Monoclinic PtPd3GeSi3 from first principles

PtPd3GeSi3 was modelled from PtNi3GeSi3 (Pm; itself made from NiSi by substitution) by replacing Ni by Pd.

We optimised the atoms and lattice with plane-wave PBE, keeping the symmetry. For comparison we relaxed it with the machine-learned potential PET-OMat-S and r2SCAN+rVV10.

Computing times, on virtual CPUs of a shared Intel Xeon (Granite Rapids) server
Method | k-points | One run
PBE | 8×12×7 | 3.9 min on 2 CPUs
r2SCAN+rVV10 | 8×12×7 | 2.2 min on 4 CPUs
PET-OMat-S | n/a | under 1 s on 1 CPU
One run is the wall time to compute the 8-atom cell from scratch, at fixed geometry with those k-points, plus any analysis of its bands, orbitals and charges, which differs between methods.

The density of states is a broadened average over interpolated bands, and can be 20% or more from the value at the Fermi level itself.

Monoclinic, Pm (No. 6), with a = 5.688 Å, b = 3.547 Å, c = 6.163 Å, β = 90.2°
Si 1b (0.818, 1/2, 0.422), 1b (0.318, 1/2, 0.073), 1a (0.685, 0, 0.922)
Pd 1a (0.506, 0, 0.298), 1b (0.504, 1/2, 0.692), 1a (0.000, 0, 0.194)
Ge 1a (0.180, 0, 0.579)
Pt 1b (0.990, 1/2, 0.819)

Property | Method and value
Formation energy (eV/atom) | PBE gives −0.535, PET-OMat-S gives −0.528, r2SCAN+rVV10 gives −0.530
Volume per atom (Å³) | PBE gives 15.54, PET-OMat-S gives 15.56, r2SCAN+rVV10 gives 15.06
Bulk modulus (GPa) | PET-OMat-S gives 143
Density of states at E_F (states/eV per atom) | PBE gives 0.29, r2SCAN+rVV10 gives 0.26

It has no band gap in PBE, and the states at the Fermi level are mainly Si p and Pd d.

At 0 K, PET-OMat-S finds no imaginary vibration in a supercell of 64 atoms.